Relaxed structures: KHg2

One point defect at a time was put into KHg2: K vacancy; Hg vacancy; Hg interstitial. The perfect cell has 24 atoms. Its lattice was held, and the atoms relaxed.

KHg2 (Imma), relaxed in r2SCAN:
{"group": "Imma", "cell": {"a": 5.197, "b": 7.949, "c": 9.158}, "sites": [["Hg", "8h", 0, 0.0552, 0.1628], ["K", "4e", 0, 0.25, 0.5515]]}

KHg2 (Imma), relaxed in PBEsol:
{"group": "Imma", "cell": {"a": 5.099, "b": 8.055, "c": 8.775}, "sites": [["Hg", "8h", 0, 0.0615, 0.338], ["K", "4e", 0, 0.25, 0.9455]]}

A neutral K vacancy in KHg2 (Imma), 24-atom cell, relaxed in r2SCAN:
{"group": "Fmm2", "cell": {"a": 10.395, "b": 15.898, "c": 18.316}, "sites": [["Hg", "8c", 0, 0.0963, 0.795], ["Hg", "8c", 0, 0.0983, 0.292], ["Hg", "8c", 0, 0.1486, 0.9566], ["Hg", "8c", 0, 0.153, 0.4579], ["Hg", "16e", 0.2445, 0.0963, 0.7047], ["Hg", "16e", 0.2495, 0.1509, 0.0445], ["K", "4a", 0, 0, 0.1026], ["K", "8b", 0.25, 0.25, 0.3498], ["K", "8c", 0, 0.2427, 0.6478], ["K", "8d", 0.2439, 0, 0.4022]]}

A neutral K vacancy in KHg2 (Imma), 24-atom cell, relaxed in PBEsol:
{"group": "Fmm2", "cell": {"a": 10.197, "b": 16.11, "c": 17.551}, "sites": [["Hg", "8c", 0, 0.093, 0.7955], ["Hg", "8c", 0, 0.0946, 0.2918], ["Hg", "8c", 0, 0.1538, 0.9567], ["Hg", "8c", 0, 0.155, 0.4571], ["Hg", "16e", 0.2433, 0.0928, 0.704], ["Hg", "16e", 0.2496, 0.1552, 0.0443], ["K", "4a", 0, 0, 0.0996], ["K", "8b", 0.25, 0.25, 0.3474], ["K", "8c", 0, 0.2449, 0.6507], ["K", "8d", 0.2431, 0, 0.4054]]}

A neutral Hg vacancy in KHg2 (Imma), 24-atom cell, relaxed in r2SCAN:
23
Lattice="-5.1974 -7.9492 0 -5.1974 7.9492 0 5.1974 0 -9.158" pbc="T T T"
K 0.075 -5.938 -8.743
K -0.075 2.011 -8.743
Hg -2.599 -3.549 -7.681
Hg -2.599 -0.463 -7.672
Hg 2.599 -0.375 -7.678
Hg -2.599 4.486 -7.632
Hg -0.019 -3.555 -6.057
Hg -5.188 -0.455 -6.081
Hg -0.01 -0.455 -6.081
Hg 0.019 4.395 -6.057
K -2.599 -5.983 -5.054
K -2.599 1.949 -5.045
K -2.599 -2.028 -4.073
K -2.599 5.985 -4.118
Hg -5.168 -4.416 -3.053
Hg -5.183 0.435 -3.102
Hg -0.015 0.435 -3.102
Hg -5.227 3.533 -3.053
Hg -7.796 0.443 -1.534
Hg -2.599 0.463 -1.503
Hg -2.599 3.52 -1.479
K -5.19 -1.961 -0.437
K -5.204 5.988 -0.437

A neutral Hg vacancy in KHg2 (Imma), 24-atom cell, relaxed in PBEsol:
23
Lattice="-5.0987 -8.0552 0 -5.0987 8.0552 0 5.0987 0 -8.7754" pbc="T T T"
K 0.096 -6.012 -8.356
K -0.096 2.043 -8.356
Hg -2.549 -3.538 -7.367
Hg -2.549 -0.515 -7.36
Hg 2.549 -0.436 -7.347
Hg -2.549 4.595 -7.311
Hg -0.031 -3.553 -5.806
Hg -5.082 -0.504 -5.814
Hg -0.017 -0.504 -5.814
Hg 0.031 4.502 -5.806
K -2.549 -6.057 -4.874
K -2.549 1.981 -4.867
K -2.549 -2.062 -3.854
K -2.549 6.053 -3.921
Hg -5.085 0.498 -2.975
Hg -0.014 0.498 -2.975
Hg -5.082 -4.528 -2.945
Hg -5.115 3.527 -2.945
Hg -7.648 0.443 -1.469
Hg -2.549 0.51 -1.417
Hg -2.549 3.517 -1.395
K -5.085 -1.993 -0.456
K -5.112 6.062 -0.456

A neutral Hg interstitial in KHg2 (Imma), 24-atom cell, relaxed in r2SCAN:
{"group": "Fmm2", "cell": {"a": 10.395, "b": 15.898, "c": 18.316}, "sites": [["Hg", "4a", 0, 0, 0.3139], ["Hg", "8c", 0, 0.1005, 0.4576], ["Hg", "8c", 0, 0.1098, 0.9639], ["Hg", "8c", 0, 0.1436, 0.7955], ["Hg", "8c", 0, 0.1751, 0.2834], ["Hg", "16e", 0.2472, 0.0999, 0.5441], ["Hg", "16e", 0.2476, 0.1468, 0.7072], ["K", "4a", 0, 0, 0.1353], ["K", "4a", 0, 0, 0.6486], ["K", "8b", 0.25, 0.25, 0.3987], ["K", "8c", 0, 0.2459, 0.6033], ["K", "8d", 0.2109, 0, 0.8625]]}

A neutral Hg interstitial in KHg2 (Imma), 24-atom cell, relaxed in PBEsol:
{"group": "Fmm2", "cell": {"a": 10.197, "b": 16.11, "c": 17.551}, "sites": [["Hg", "4a", 0, 0, 0.3174], ["Hg", "8c", 0, 0.0985, 0.459], ["Hg", "8c", 0, 0.1045, 0.9633], ["Hg", "8c", 0, 0.1526, 0.7958], ["Hg", "8c", 0, 0.1706, 0.2857], ["Hg", "16e", 0.2472, 0.0951, 0.5444], ["Hg", "16e", 0.2474, 0.1531, 0.7065], ["K", "4a", 0, 0, 0.1369], ["K", "4a", 0, 0, 0.6515], ["K", "8b", 0.25, 0.25, 0.4023], ["K", "8c", 0, 0.247, 0.6007], ["K", "8d", 0.2064, 0, 0.855]]}
